Orthorhombic TbFeB4 from first principles

The starting structure is Materials Project mp-1208346.

VASP relaxed the atoms and the lattice in PBE, with PBE PAW potentials (B, Fe_pv, Tb_3), a 520 eV cutoff, Gaussian smearing of 0.1 eV and 5×2×8 k-points along the computed cell's own vectors. The spins are collinear and spin–orbit coupling is left out, so no moment has an orbital part. An atom's moment is the part within a sphere round it, so the atoms' moments needn't add up to the cell's.

Computing times, on virtual CPUs of a shared server
Method | k-points | Work | Runs | Total CPU time
PBE (VASP) | 5×2×8 | 1 cell of 24 atoms, relaxed | 4 | 2 h
A total includes any relaxation, mostly from another method's geometry, and further runs for band edges, spin states, other properties or references, whose cells and meshes can differ.

The 4f electrons of Tb are frozen in the core, as in Tb³⁺, so no computed moment includes theirs. By Hund's rules the free ion has 9 μB, from spin and orbit together, and a crystal's field can lower that. The PBE formation energy is against the pure elements, each relaxed by the same method, and has no fitted corrections. In a test on known compounds, such values lay typically 0.05 eV per atom from measured enthalpies, and over 0.18 in one case of ten. It doesn't show whether the crystal is stable against other compounds.

The crystal is orthorhombic, Pbam (No. 55), with a = 5.901 Å, b = 11.419 Å, c = 3.390 Å. These and the sites are of the conventional cell, and the computed one has 24 atoms.

Element | Site | Position | Spin moment in PBE, without the 4f electrons of Tb (μB)
B | 4g | 0.1110, 0.0457, 0 | 0.00
B | 4g | 0.1397, 0.4681, 0 | 0.00
B | 4g | 0.0243, 0.1898, 0 | 0.00
B | 4g | 0.2190, 0.3167, 0 | 0.00
Fe | 4h | 0.3673, 0.4118, 1/2 | 0.00
Tb | 4h | 0.3737, 0.1505, 1/2 | 0.00

Property | Method and value
Net spin moment of the 24-atom cell, without the 4f electrons of Tb | PBE gives 0.00 μB
Formation energy | PBE gives −0.602 eV/atom
Volume | PBE gives 9.52 Å³ per atom

In PBE the state given has no atom with a moment of 0.1 μB or more, and no gap or one of under 0.1 eV. Its spins started with sizes of 3 μB on Fe. The crystal was first relaxed from a start with parallel spins, and two other patterns of signs were then tried at that geometry. Both ended with much the same moments as the first. An order that wasn't tried may lie lower. The relaxation kept the symmetry of the atoms and their starting spins. Any distortions of under 0.02 Å were then averaged out.